Relaxed structures: ZrPtGe

In ZrPtGe, every Zr atom was replaced by Ti or Nb. Each began in the structure of ZrPtGe, and the atoms and the lattice relaxed within its symmetry.

ZrPtGe (P63mc), relaxed in LDA (VASP):
{"group": "P6_3mc", "cell": {"a": 4.261, "c": 6.575}, "sites": [["Ge", "2b", "1/3", "2/3", 0.7706], ["Pt", "2b", "1/3", "2/3", 0.1749], ["Zr", "2a", 0, 0, 0.4981]]}

ZrPtGe (P63mc), relaxed in SOGGA (VASP):
{"group": "P6_3mc", "cell": {"a": 4.275, "c": 6.563}, "sites": [["Ge", "2b", "1/3", "2/3", 0.7694], ["Pt", "2b", "1/3", "2/3", 0.1766], ["Zr", "2a", 0, 0, 0.4975]]}

ZrPtGe (P63mc), relaxed in r2SCAN+rVV10 (VASP):
{"group": "P6_3mc", "cell": {"a": 4.292, "c": 6.719}, "sites": [["Ge", "2b", "1/3", "2/3", 0.7724], ["Pt", "2b", "1/3", "2/3", 0.1709], ["Zr", "2a", 0, 0, 0.0003]]}

TiPtGe (P63mc), relaxed in PBEsol (our DFT code):
{"group": "P6_3mc", "cell": {"a": 4.193, "c": 6.239}, "sites": [["Ge", "2b", "1/3", "2/3", 0.7687], ["Pt", "2b", "1/3", "2/3", 0.175], ["Ti", "2a", 0, 0, 0.4999]]}

TiPtGe (P63mc), relaxed in LDA (VASP):
{"group": "P6_3mc", "cell": {"a": 4.168, "c": 6.192}, "sites": [["Ge", "2b", "1/3", "2/3", 0.7688], ["Pt", "2b", "1/3", "2/3", 0.1753], ["Ti", "2a", 0, 0, 0.4995]]}

TiPtGe (P63mc), relaxed in SOGGA (VASP):
{"group": "P6_3mc", "cell": {"a": 4.189, "c": 6.163}, "sites": [["Ge", "2b", "1/3", "2/3", 0.7671], ["Pt", "2b", "1/3", "2/3", 0.1783], ["Ti", "2a", 0, 0, 0.4982]]}

TiPtGe (P63mc), relaxed in r2SCAN+rVV10 (VASP):
{"group": "P6_3mc", "cell": {"a": 4.188, "c": 6.38}, "sites": [["Ge", "2b", "1/3", "2/3", 0.7722], ["Pt", "2b", "1/3", "2/3", 0.1693], ["Ti", "2a", 0, 0, 0.0022]]}

TiPtGe (P63mc), relaxed in HSE06 (our DFT code):
{"group": "P6_3mc", "cell": {"a": 4.18, "c": 6.375}, "sites": [["Ge", "2b", "1/3", "2/3", 0.7719], ["Pt", "2b", "1/3", "2/3", 0.1691], ["Ti", "2a", 0, 0, 0.0026]]}

NbPtGe (P63mc), relaxed in PBEsol (our DFT code):
{"group": "P6_3mc", "cell": {"a": 4.321, "c": 5.893}, "sites": [["Ge", "2b", "1/3", "2/3", 0.7567], ["Nb", "2a", 0, 0, 0.4878], ["Pt", "2b", "1/3", "2/3", 0.1991]]}

NbPtGe (P63mc), relaxed in LDA (VASP):
{"group": "P6_3mc", "cell": {"a": 4.297, "c": 5.864}, "sites": [["Ge", "2b", "1/3", "2/3", 0.7572], ["Nb", "2a", 0, 0, 0.487], ["Pt", "2b", "1/3", "2/3", 0.1994]]}

NbPtGe (P63mc), relaxed in SOGGA (VASP):
{"group": "P6_3mc", "cell": {"a": 4.314, "c": 5.827}, "sites": [["Ge", "2b", "1/3", "2/3", 0.7531], ["Nb", "2a", 0, 0, 0.4865], ["Pt", "2b", "1/3", "2/3", 0.2039]]}

NbPtGe (P63mc), relaxed in r2SCAN+rVV10 (VASP):
{"group": "P6_3mc", "cell": {"a": 4.337, "c": 5.989}, "sites": [["Ge", "2b", "1/3", "2/3", 0.7605], ["Nb", "2a", 0, 0, 0.4896], ["Pt", "2b", "1/3", "2/3", 0.1935]]}

NbPtGe (P63mc), relaxed in HSE06 (our DFT code):
{"group": "P6_3mc", "cell": {"a": 4.329, "c": 5.917}, "sites": [["Ge", "2b", "1/3", "2/3", 0.7569], ["Nb", "2a", 0, 0, 0.4895], ["Pt", "2b", "1/3", "2/3", 0.1972]]}

NbPtGe (P63mc), held on the lattice of ZrPtGe, relaxed in r2SCAN (our DFT code):
{"group": "P6_3mc", "cell": {"a": 4.298, "c": 6.746}, "sites": [["Ge", "2b", "1/3", "2/3", 0.7807], ["Nb", "2a", 0, 0, 0.4874], ["Pt", "2b", "1/3", "2/3", 0.1755]]}

NbPtGe (P63mc), held on the lattice of ZrPtGe, relaxed in PBEsol (our DFT code):
{"group": "P6_3mc", "cell": {"a": 4.284, "c": 6.611}, "sites": [["Ge", "2b", "1/3", "2/3", 0.7777], ["Nb", "2a", 0, 0, 0.4844], ["Pt", "2b", "1/3", "2/3", 0.1815]]}

NbPtGe (P63mc), held on the lattice of ZrPtGe, relaxed in LDA (VASP):
{"group": "P6_3mc", "cell": {"a": 4.261, "c": 6.574}, "sites": [["Ge", "2b", "1/3", "2/3", 0.7789], ["Nb", "2a", 0, 0, 0.4828], ["Pt", "2b", "1/3", "2/3", 0.1819]]}

NbPtGe (P63mc), held on the lattice of ZrPtGe, relaxed in SOGGA (VASP):
{"group": "P6_3mc", "cell": {"a": 4.275, "c": 6.563}, "sites": [["Ge", "2b", "1/3", "2/3", 0.7755], ["Nb", "2a", 0, 0, 0.4847], ["Pt", "2b", "1/3", "2/3", 0.1834]]}

NbPtGe (P63mc), held on the lattice of ZrPtGe, relaxed in r2SCAN+rVV10 (VASP):
{"group": "P6_3mc", "cell": {"a": 4.292, "c": 6.719}, "sites": [["Ge", "2b", "1/3", "2/3", 0.7805], ["Nb", "2a", 0, 0, 0.4848], ["Pt", "2b", "1/3", "2/3", 0.1783]]}

NbPtGe (P63mc), held on the lattice of ZrPtGe, relaxed in HSE06 (our DFT code):
{"group": "P6_3mc", "cell": {"a": 4.286, "c": 6.704}, "sites": [["Ge", "2b", "1/3", "2/3", 0.7782], ["Nb", "2a", 0, 0, 0.4869], ["Pt", "2b", "1/3", "2/3", 0.1786]]}
